Ti2Fe2Ir4CoNi3Ga4 (Fmm2)

This crystal was modelled from HfFeIr2Co2Ga2 (P-4m2) by replacing 75% of the Co by Ni in an ordered pattern, then replacing Hf by Ti.

How was it computed?
Structure relaxed by PBEsol in the program VASP. Also run on that structure: r2SCAN (GPAW). Relaxed separately: the machine-learned potential PET-OMat-S.

Computing times, on virtual CPUs of a shared Intel Xeon server
Method | k-points | One run
PBEsol (VASP) | 6×6×6 | not given
r2SCAN (GPAW) | 6×6×6 | 51 min on 8 CPUs
mBEEF (VASP) | 6×6×6 | not given
PET-OMat-S | n/a | under 1 s on 1 CPU
PBEsol+DMFT (w2dynamics) | 6×6×6 | not given
One run is the wall time to compute the 16-atom cell from scratch, at fixed geometry with those k-points, plus any analysis of its bands, orbitals and charges, which differs between methods. DMFT's k-points and times are for primitive cells, which can have fewer atoms, and one run covers its bands and all the iterations of its loop.

The spins were started parallel, and another order may lie lower.

Where are the atoms?
The crystal is orthorhombic (Fmm2). Its primitive cell in extended XYZ format, in Å:
16
Lattice="-3.8593 3.8568 0 -3.8593 -3.8568 0 3.8593 0 6.8691" pbc="T T T"
Fe -1.93 -1.9 3.457
Fe -1.93 1.9 3.457
Ni -3.859 -1.928 1.797
Ni -3.859 1.928 1.797
Ni 1.93 0 5.065
Co -1.93 0 5.071
Ga -1.93 1.929 6.864
Ga -1.93 -1.929 6.864
Ga -0.011 0 3.437
Ga -3.849 0 3.437
Ti -3.836 0 6.854
Ti -0.023 0 6.854
Ir 0 1.928 5.14
Ir 0 -1.928 5.14
Ir -5.789 0 1.753
Ir -1.93 0 1.706

What is known of its stability?
At 0 K, PET-OMat-S finds no imaginary vibration in a supercell of 64 atoms.

What does the calculation predict?
Property | Method and value
Formation energy (eV/atom) | PBEsol gives −0.477, PET-OMat-S gives −0.463
Spin moment per atom (μB) | PBEsol gives 0.36, r2SCAN gives 0.45
Volume per atom (Å³) | PBEsol gives 12.78, PET-OMat-S gives 13.29
Bulk modulus (GPa) | PET-OMat-S gives 176

It has no band gap in PBEsol. Dynamical mean-field theory (PBEsol+DMFT in w2dynamics; U = 7.3 eV and J = 0.88 eV on Co d; U = 6.6 eV and J = 0.82 eV on Fe d; U = 8.5 eV and J = 0.93 eV on Ni d; U = 3.7 eV and J = 0.57 eV on Ti d) describes the paramagnet at 600 K. Such results depend on U and J. The paramagnet is a metal whose carriers scatter strongly off the large moments of Fe, so no mass enhancement is given. It has unscreened d moments of up to 2.4 μB.